Relaxed structures: NiTa2O6

In NiTa2O6, one Ni atom in 4 was replaced by Co, Ge or Sn. All runs used one cell of 36 atoms, in which the atoms and the lattice relaxed.

Co substituting for Ni in NiTa2O6 (P42/mnm), 1 in 4, spin-polarized, relaxed in r2SCAN:
{"group": "Immm", "cell": {"a": 6.692, "b": 6.694, "c": 18.186}, "sites": [["Co", "2a", 0, 0, 0], ["Ni", "2c", 0, 0, 0.5], ["Ni", "4j", 0, 0.5, 0.2499], ["O", "4e", 0.1905, 0.5, 0.5], ["O", "4f", 0.1903, 0.5, 0], ["O", "8l", 0, 0.1907, 0.2504], ["O", "8l", 0, 0.203, 0.4134], ["O", "8l", 0, 0.2038, 0.088], ["O", "8m", 0.2027, 0.5, 0.3368], ["O", "8m", 0.203, 0.5, 0.1632], ["Ta", "4i", 0, 0, 0.1659], ["Ta", "4i", 0, 0, 0.3345], ["Ta", "4j", 0, 0.5, 0.0846], ["Ta", "4j", 0, 0.5, 0.4153]]}

Co substituting for Ni in NiTa2O6 (P42/mnm), 1 in 4, spin-polarized, relaxed in PBEsol:
{"group": "Immm", "cell": {"a": 6.691, "b": 6.695, "c": 17.995}, "sites": [["Co", "2a", 0, 0, 0], ["Ni", "2c", 0, 0, 0.5], ["Ni", "4j", 0, 0.5, 0.2498], ["O", "4e", 0.1924, 0.5, 0.5], ["O", "4f", 0.1921, 0.5, 0], ["O", "8l", 0, 0.1923, 0.2504], ["O", "8l", 0, 0.2031, 0.4142], ["O", "8l", 0, 0.2038, 0.0869], ["O", "8m", 0.2028, 0.5, 0.3359], ["O", "8m", 0.203, 0.5, 0.1641], ["Ta", "4i", 0, 0, 0.1654], ["Ta", "4i", 0, 0, 0.3346], ["Ta", "4j", 0, 0.5, 0.0848], ["Ta", "4j", 0, 0.5, 0.415]]}

Co substituting for Ni in NiTa2O6 (P42/mnm), 1 in 4, spin-polarized, relaxed in r2SCAN+rVV10:
{"group": "Immm", "cell": {"a": 6.67, "b": 6.672, "c": 18.158}, "sites": [["Co", "2a", 0, 0, 0], ["Ni", "2c", 0, 0, 0.5], ["Ni", "4j", 0, 0.5, 0.2499], ["O", "4e", 0.1913, 0.5, 0.5], ["O", "4f", 0.1912, 0.5, 0], ["O", "8l", 0, 0.1915, 0.2504], ["O", "8l", 0, 0.2028, 0.4136], ["O", "8l", 0, 0.2036, 0.0878], ["O", "8m", 0.2025, 0.5, 0.3366], ["O", "8m", 0.2028, 0.5, 0.1634], ["Ta", "4i", 0, 0, 0.166], ["Ta", "4i", 0, 0, 0.3344], ["Ta", "4j", 0, 0.5, 0.0845], ["Ta", "4j", 0, 0.5, 0.4154]]}

Ge substituting for Ni in NiTa2O6 (P42/mnm), 1 in 4, spin-polarized, relaxed in r2SCAN:
{"group": "Immm", "cell": {"a": 6.694, "b": 6.729, "c": 18.401}, "sites": [["Ge", "2a", 0, 0, 0], ["Ni", "2c", 0, 0, 0.5], ["Ni", "4j", 0, 0.5, 0.2497], ["O", "4g", 0, 0.3163, 0], ["O", "4h", 0, 0.3127, 0.5], ["O", "8l", 0, 0.2959, 0.3374], ["O", "8l", 0, 0.2971, 0.1631], ["O", "8m", 0.1916, 0, 0.2533], ["O", "8m", 0.2027, 0, 0.4142], ["O", "8m", 0.2051, 0, 0.0941], ["Ta", "4i", 0, 0, 0.1706], ["Ta", "4i", 0, 0, 0.3364], ["Ta", "4j", 0, 0.5, 0.0851], ["Ta", "4j", 0, 0.5, 0.4146]]}

Ge substituting for Ni in NiTa2O6 (P42/mnm), 1 in 4, spin-polarized, relaxed in PBEsol (doubtful):
{"group": "Immm", "cell": {"a": 6.646, "b": 6.677, "c": 18.093}, "sites": [["Ge", "2a", 0, 0, 0], ["Ni", "2c", 0, 0, 0.5], ["Ni", "4j", 0, 0.5, 0.2503], ["O", "4g", 0, 0.3007, 0], ["O", "4h", 0, 0.3064, 0.5], ["O", "8l", 0, 0.2948, 0.1629], ["O", "8l", 0, 0.2974, 0.338], ["O", "8m", 0.1937, 0, 0.0811], ["O", "8m", 0.1962, 0, 0.251], ["O", "8m", 0.2038, 0, 0.4147], ["Ta", "4i", 0, 0, 0.1714], ["Ta", "4i", 0, 0, 0.336], ["Ta", "4j", 0, 0.5, 0.086], ["Ta", "4j", 0, 0.5, 0.4168]]}

Ge substituting for Ni in NiTa2O6 (P42/mnm), 1 in 4, spin-polarized, relaxed in r2SCAN+rVV10:
{"group": "Immm", "cell": {"a": 6.669, "b": 6.705, "c": 18.373}, "sites": [["Ge", "2a", 0, 0, 0], ["Ni", "2c", 0, 0, 0.5], ["Ni", "4j", 0, 0.5, 0.2497], ["O", "4g", 0, 0.3152, 0], ["O", "4h", 0, 0.3117, 0.5], ["O", "8l", 0, 0.2963, 0.3372], ["O", "8l", 0, 0.2973, 0.1634], ["O", "8m", 0.1926, 0, 0.2533], ["O", "8m", 0.2025, 0, 0.4145], ["O", "8m", 0.2044, 0, 0.0935], ["Ta", "4i", 0, 0, 0.1707], ["Ta", "4i", 0, 0, 0.3363], ["Ta", "4j", 0, 0.5, 0.0851], ["Ta", "4j", 0, 0.5, 0.4147]]}

Sn substituting for Ni in NiTa2O6 (P42/mnm), 1 in 4, spin-polarized, relaxed in r2SCAN:
{"group": "Immm", "cell": {"a": 6.693, "b": 6.71, "c": 18.379}, "sites": [["Ni", "2c", 0, 0, 0.5], ["Ni", "4j", 0, 0.5, 0.2507], ["O", "4g", 0, 0.3109, 0], ["O", "4h", 0, 0.31, 0.5], ["O", "8l", 0, 0.2943, 0.1625], ["O", "8l", 0, 0.2968, 0.3383], ["O", "8m", 0.1962, 0, 0.2526], ["O", "8m", 0.1994, 0, 0.087], ["O", "8m", 0.2046, 0, 0.4138], ["Sn", "2a", 0, 0, 0], ["Ta", "4i", 0, 0, 0.1744], ["Ta", "4i", 0, 0, 0.3364], ["Ta", "4j", 0, 0.5, 0.0874], ["Ta", "4j", 0, 0.5, 0.416]]}

Sn substituting for Ni in NiTa2O6 (P42/mnm), 1 in 4, spin-polarized, relaxed in PBEsol:
{"group": "Immm", "cell": {"a": 6.721, "b": 6.729, "c": 18.178}, "sites": [["Ni", "2c", 0, 0, 0.5], ["Ni", "4j", 0, 0.5, 0.2495], ["O", "4g", 0, 0.3109, 0], ["O", "4h", 0, 0.3097, 0.5], ["O", "8l", 0, 0.2905, 0.1619], ["O", "8l", 0, 0.295, 0.3388], ["O", "8m", 0.1952, 0, 0.2526], ["O", "8m", 0.1997, 0, 0.086], ["O", "8m", 0.2069, 0, 0.4142], ["Sn", "2a", 0, 0, 0], ["Ta", "4i", 0, 0, 0.1757], ["Ta", "4i", 0, 0, 0.3393], ["Ta", "4j", 0, 0.5, 0.0888], ["Ta", "4j", 0, 0.5, 0.4157]]}

Sn substituting for Ni in NiTa2O6 (P42/mnm), 1 in 4, spin-polarized, relaxed in r2SCAN+rVV10:
{"group": "Immm", "cell": {"a": 6.67, "b": 6.687, "c": 18.347}, "sites": [["Ni", "2c", 0, 0, 0.5], ["Ni", "4j", 0, 0.5, 0.2506], ["O", "4g", 0, 0.3103, 0], ["O", "4h", 0, 0.309, 0.5], ["O", "8l", 0, 0.2945, 0.1627], ["O", "8l", 0, 0.2972, 0.3379], ["O", "8m", 0.1973, 0, 0.2527], ["O", "8m", 0.1992, 0, 0.0869], ["O", "8m", 0.2043, 0, 0.4141], ["Sn", "2a", 0, 0, 0], ["Ta", "4i", 0, 0, 0.1746], ["Ta", "4i", 0, 0, 0.3363], ["Ta", "4j", 0, 0.5, 0.0874], ["Ta", "4j", 0, 0.5, 0.416]]}
